Relaxed structures: Mo

In pure Mo, one Mo atom in 32 was replaced by V or Re. All runs used one cell of 32 atoms, in which the atoms and the lattice relaxed.

V substituting for Mo in Mo (Im-3m), 1 in 32, relaxed in r2SCAN (VASP):
{"group": "Fm-3m", "cell": {"a": 12.602}, "sites": [["Mo", "4b", 0, 0, 0.5], ["Mo", "8c", 0.25, 0.25, 0.25], ["Mo", "24d", 0, 0.25, 0.25], ["Mo", "24e", 0, 0, 0.2489], ["Mo", "32f", 0.1244, 0.1244, 0.1244], ["Mo", "32f", 0.125, 0.125, 0.375], ["V", "4a", 0, 0, 0]]}

V substituting for Mo in Mo (Im-3m), 1 in 32, relaxed in PBE (VASP):
{"group": "Fm-3m", "cell": {"a": 12.634}, "sites": [["Mo", "4b", 0, 0, 0.5], ["Mo", "8c", 0.25, 0.25, 0.25], ["Mo", "24d", 0, 0.25, 0.25], ["Mo", "24e", 0, 0, 0.249], ["Mo", "32f", 0.1244, 0.1244, 0.1244], ["Mo", "32f", 0.1249, 0.1249, 0.3751], ["V", "4a", 0, 0, 0]]}

Re substituting for Mo in Mo (Im-3m), 1 in 32, relaxed in r2SCAN (VASP):
{"group": "Fm-3m", "cell": {"a": 12.612}, "sites": [["Mo", "4b", 0, 0, 0.5], ["Mo", "8c", 0.25, 0.25, 0.25], ["Mo", "24d", 0, 0.25, 0.25], ["Mo", "24e", 0, 0, 0.2493], ["Mo", "32f", 0.1248, 0.1248, 0.1248], ["Mo", "32f", 0.1252, 0.1252, 0.3748], ["Re", "4a", 0, 0, 0]]}

Re substituting for Mo in Mo (Im-3m), 1 in 32, relaxed in PBE (VASP):
{"group": "Fm-3m", "cell": {"a": 12.646}, "sites": [["Mo", "4b", 0, 0, 0.5], ["Mo", "8c", 0.25, 0.25, 0.25], ["Mo", "24d", 0, 0.25, 0.25], ["Mo", "24e", 0, 0, 0.2493], ["Mo", "32f", 0.1249, 0.1249, 0.1249], ["Mo", "32f", 0.1252, 0.1252, 0.3748], ["Re", "4a", 0, 0, 0]]}
